Computed properties of Ta3WNbC5 (Imm2)

This crystal was modelled from Ta3WVC5 (Imm2; itself made from TaC by substitution) by replacing V by Nb.

Structure relaxed by PBEsol in the program VASP. Relaxed separately: the machine-learned potential PET-MAD-S 1.6.

Computing times, on virtual CPUs of a shared server
Method | k-points | One run
PBEsol (VASP) | 10×10×10 | 3.3 min on 4 CPUs
PET-MAD-S 1.6 | n/a | under 1 s on 1 CPU
One run is the wall time to compute the 10-atom cell from scratch, at fixed geometry with those k-points, plus any analysis of its bands, orbitals and charges, which differs between methods.

A machine-learned potential finds that this structure, once disturbed, distorts and gains at least 5 meV per atom. The density of states is a broadened average over interpolated bands, and can be 20% or more from the value at the Fermi level itself. The formation energy's elemental references include diamond-cubic C.

Property | Method and value
Formation energy (eV/atom) | PBEsol gives −0.494, PET-MAD-S 1.6 gives −0.539
Volume per atom (Å³) | PBEsol gives 10.82, PET-MAD-S 1.6 gives 10.98
Density of states at E_F (states/eV per atom) | PBEsol gives 0.37

It has no band gap in PBEsol, and the states at the Fermi level are mainly Ta d and W d.

At 0 K, PET-MAD-S 1.6 finds it unstable, with imaginary vibration at the zone centre (down to 63i cm⁻¹).

The crystal is orthorhombic (Imm2). Its primitive cell in extended XYZ format, in Å:
10
Lattice="-3.1275 0 0 0 -4.4194 0 1.5638 2.2097 7.8307" pbc="T T T"
C -1.564 0 4.718
C 0 -2.21 3.127
C -1.564 0 1.531
C 0 -2.21 0.006
C 0 -2.21 6.278
Nb 0 0 3.133
Ta 0 0 6.276
Ta -1.564 -2.21 4.691
Ta -1.564 -2.21 1.567
W -1.564 -2.21 7.826